Computed properties of Co5Ni4 (I4/mmm)

The starting structure is a calculated one from the Alexandria database (agm003268332).

How was it computed?
Structure relaxed by PBEsol in the program VASP. Also run on that structure: r2SCAN (VASP). Relaxed separately: the machine-learned potential PET-OMat-S.

Computing times, on virtual CPUs of a shared Intel Xeon server
Method | k-points | One run
PBEsol (VASP) | 10×10×10 | not given
r2SCAN (VASP) | 10×10×10 | not given
PET-OMat-S | n/a | under 1 s on 1 CPU
PBEsol+DMFT (w2dynamics) | 10×10×10 | 10 min on 16 CPUs
One run is the wall time to compute the 9-atom cell from scratch, at fixed geometry with those k-points, plus any analysis of its bands, orbitals and charges, which differs between methods. DMFT's k-points and times are for primitive cells, which can have fewer atoms, and one run covers its bands and all the iterations of its loop.

The density of states is a broadened average over interpolated bands, and can be 20% or more from the value at the Fermi level itself. Bulk Co5Ni4 was computed with parallel spins. At its relaxed geometry under PBEsol, one antiparallel start ends about 120 meV per magnetic atom higher, and no other order was tried. The k-mesh alone can make changes of about 3% in the density of states, so its trend here is hardly resolved.

Where are the atoms?
The crystal is tetragonal (I4/mmm). Its primitive cell in extended XYZ format, in Å:
9
Lattice="1.7324 0 5.1855 1.7324 0 -5.1855 -1.7324 5.1855 0" pbc="T T T"
Co 0 0 0
Co 0 3.465 0
Co 1.732 1.72 0
Co 1.732 0 -1.72
Co 1.732 0 1.72
Ni 0 1.72 -1.72
Ni 0 3.466 -3.466
Ni 0 1.72 1.72
Ni 0 3.466 3.466

What does the calculation predict?
Property | PBEsol | PET-OMat-S | r2SCAN
Formation energy (eV/atom) | −0.005 | −0.007 | n/a
Spin moment per atom (μB) | 1.17 | n/a | 1.29
Volume per atom (Å³) | 10.35 | 10.78 | n/a
Bulk modulus (GPa) | n/a | 181 | n/a
Density of states at E_F (states/eV per atom) | 1.02 | n/a | 0.92

It has no band gap in PBEsol, and the states at the Fermi level are mainly Co d and Ni d. The force field EAM disagrees on the volume per atom, giving 11.83 Å³. Dynamical mean-field theory (PBEsol+DMFT in w2dynamics; U = 7.3 eV and J = 0.88 eV on Co d; U = 8.5 eV and J = 0.93 eV on Ni d) describes the paramagnet at 600 K. Such results depend on U and J. The paramagnet is a Fermi liquid. It has a mass enhancement of 2.4 and unscreened d moments of up to 0.9 μB.

What is known of its stability?
At 0 K, PET-OMat-S finds no imaginary vibration in a supercell of 72 atoms.